Crystal record: Y2GaTe (R-3m)

This crystal was built from La2GaTe (R-3m) by replacing La by Y.

r2SCAN: meta-GGA DFT (our DFT code), gave the structure
PBEsol: plane-wave DFT (our DFT code), relaxed for itself

Computing times, on virtual CPUs of a shared AMD EPYC server
Method | k-points | One run
r2SCAN (our DFT code) | 9×9×9 | 40 s on 1 CPU
PBEsol (our DFT code) | 9×9×9 | 36 s on 1 CPU
MS2 (GPAW) | 9×9×9 | not given
HSE06 (our DFT code) | 7×7×7 | 37 s on 4 CPUs
HISS (our DFT code) | 7×7×7 | 36 s on 4 CPUs
One run is the wall time to compute the 4-atom cell from scratch, at fixed geometry with those k-points, plus any analysis of its bands, orbitals and charges, which differs between methods.

The plasma energy is the unscreened one, from the bands' slopes on the Fermi surface, which was sampled on a fine grid of its own, and not on the k-mesh. It is not the plasmon's energy, which is shifted by transitions between bands. Among metals that have been measured, Drude fits to optical data mostly come within 10% of such values for simple and noble metals. They are up to about 40% lower for transition metals and their compounds, and lower still for strongly correlated ones. The mean over directions is a root mean square, and can be far from the value in any one direction: here the values in the basal plane and along c differ by a factor of up to 2.0. The resistivity is only the part that phonons cause in a perfect, ordered crystal, by the Boltzmann equation with harmonic phonons and no thermal expansion. In tests, half of 74 compounds measured 1.1 to 2 times r2SCAN's value, or 1.2 to 2.1 times PBEsol's, in part from their defects. A quarter measured more, carbides often several times as much, and a few about a third less than was computed. The mean over directions is the inverse of the mean conductivity, and is near a polycrystal's value.

Trigonal, R-3m (No. 166, hexagonal axes), with a = 4.117 Å, c = 22.587 Å
Ga 3a (0, 0, 0)
Te 3b (0, 0, 1/2)
Y 6c (0, 0, 0.2556)

At 0 K, r2SCAN finds no imaginary vibration in a supercell of 256 atoms, though the machine-learned potential PET-MAD-S 1.6 finds a vibration that is very soft or unstable.

Formation energy (eV/atom): r2SCAN gives −1.137, PBEsol gives −0.997
Volume per atom (Å³): r2SCAN gives 27.63, PBEsol gives 26.41
Resistivity from phonons at 300 K (mean over directions), in μΩ cm: r2SCAN gives 46.8, PBEsol gives 37.8
Drude plasma energy (mean over directions), in eV: r2SCAN gives 3.33, PBEsol gives 3.39

It has no band gap in r2SCAN, and the states at the Fermi level are mainly Y d and Ga p. It has none in HSE06 or HISS either.